Y3Mn2Si3 (Cmcm)

The starting structure is that of Y3Co2Si3 (Cmcm), with Co replaced by Mn.

VASP relaxed the atoms and the lattice in PBE, with PBE PAW potentials (Si, Mn_pv, Y_sv), a 520 eV cutoff, Gaussian smearing of 0.1 eV and 7×7×2 k-points along the computed cell's own vectors. The spins are collinear and spin–orbit coupling is left out, so no moment has an orbital part. An atom's moment is the part within a sphere round it, so the atoms' moments needn't add up to the cell's. In a test, such moments on V to Ni lay typically 0.2 to 0.4 μB from measured ordered moments. In a test, a search of spin orders like the one below ended with antiparallel spins for three in four known antiferromagnets, and with parallel ones for seven in eight ferromagnets.

Computing times, on virtual CPUs of a shared server
Method | k-points | Work | Runs | Total CPU time
PBE (VASP) | 7×7×2 | 1 cell of 16 atoms, relaxed | 8 | 7 h
A total includes any relaxation, mostly from another method's geometry, and further runs for band edges, spin states, other properties or references, whose cells and meshes can differ.

The PBE formation energy is against the pure elements, each relaxed by the same method, and has no fitted corrections. In a test on known compounds, such values lay typically 0.05 eV per atom from measured enthalpies, and over 0.18 in one case of ten. It doesn't show whether the crystal is stable against other compounds.

The crystal is orthorhombic (Cmcm). Its 16-atom cell in extended XYZ format, in Å:
16
Lattice="2.0737 -5.385 0 2.0737 5.385 0 0 0 13.8049" pbc="T T T"
Si 2.074 1.83 10.354
Si 2.074 -1.83 3.451
Si 2.074 -1.21 7.434
Si 2.074 1.21 6.371
Si 2.074 1.21 0.531
Si 2.074 -1.21 13.273
Mn 2.074 -3.048 1.126
Mn 2.074 3.048 12.679
Mn 2.074 3.048 8.028
Mn 2.074 -3.048 5.777
Y 2.074 -1.506 10.354
Y 2.074 1.506 3.451
Y 2.074 -4.582 8.488
Y 2.074 4.582 5.317
Y 2.074 4.582 1.585
Y 2.074 -4.582 12.219

Spin moments in μB, in the same order of atoms:
PBE: 0.00 0.00 0.00 0.00 0.00 0.00 2.76 −2.76 2.76 −2.76 0.00 0.00 −0.05 0.05 −0.05 0.05

Net spin moment of the 16-atom cell: PBE gives 0.00 μB
Formation energy: PBE gives −0.646 eV/atom
Volume: PBE gives 19.27 Å³ per atom

In PBE the state given has antiparallel spins that cancel, and no gap or one of under 0.1 eV. Its spins started with sizes of 4 μB on Mn. The crystal was first relaxed from a start with parallel spins, and two other patterns of signs were then tried at that geometry. The lower lay 36 meV per atom of Mn below the first state, so it was relaxed in its turn and is the one given. The first had parallel spins, with a net moment of 8.51 μB for this cell. An order that wasn't tried may lie lower. The relaxation kept the symmetry of the atoms and their starting spins. Any distortions of under 0.02 Å were then averaged out.